Relaxed structures: Ca3SiO5

In Ca3SiO5, one O atom in 15 (site 6 of 9) was replaced by N or Cl. All runs used one cell of 27 atoms, in which the atoms and the lattice relaxed.

N substituting for O (site 6 of 9) in Ca3SiO5 (R3m), 1 in 15, spin-polarized, relaxed in PBEsol (Quantum ESPRESSO):
27
Lattice="3.544 6.1384 0 -3.544 6.1384 0 0 -4.0923 8.4252" pbc="T T T"
Ca -1.765 3.073 0.049
Ca 1.765 3.073 0.049
Ca 0 6.13 0.049
Si 0 0 0.201
O 0 4.092 1.337
O 0 0 1.865
O -2.213 2.815 2.38
O 2.213 2.815 2.38
O 0 6.648 2.38
Ca 0 2.244 2.845
Ca -1.601 5.016 2.845
Ca 1.601 5.016 2.845
Si 0 8.185 2.965
O 0 4.092 4.212
N 0 8.185 4.702
O 0 1.554 5.089
O -2.198 5.361 5.089
O 2.198 5.361 5.089
Si 0 0 5.605
Ca -1.598 3.17 5.694
Ca 1.598 3.17 5.694
Ca 0 5.937 5.694
O 0 4.092 7.134
O 0 0 7.237
O -2.201 2.822 8.07
O 2.201 2.822 8.07
O 0 6.633 8.07

Cl substituting for O (site 6 of 9) in Ca3SiO5 (R3m), 1 in 15, relaxed in PBEsol (Quantum ESPRESSO):
27
Lattice="3.583 6.206 0 -3.583 6.206 0 0 -4.1373 8.6468" pbc="T T T"
Ca -1.762 3.12 0.061
Ca 1.762 3.12 0.061
Ca 0 6.172 0.061
Si 0 0 0.219
O 0 4.137 1.389
O 0 0 1.895
Si 0 8.275 2.205
O -2.193 2.871 2.457
O 2.193 2.871 2.457
O 0 6.669 2.457
Ca 0 2.275 2.958
Ca -1.613 5.069 2.958
Ca 1.613 5.069 2.958
O 0 4.137 4.35
Cl 0 8.275 4.97
O 0 1.564 5.262
O -2.228 5.424 5.262
O 2.228 5.424 5.262
Si 0 0 5.782
Ca -1.515 3.262 5.934
Ca 1.515 3.262 5.934
Ca 0 5.887 5.934
O 0 4.137 7.299
O 0 0 7.422
O -2.232 2.849 8.307
O 2.232 2.849 8.307
O 0 6.715 8.307
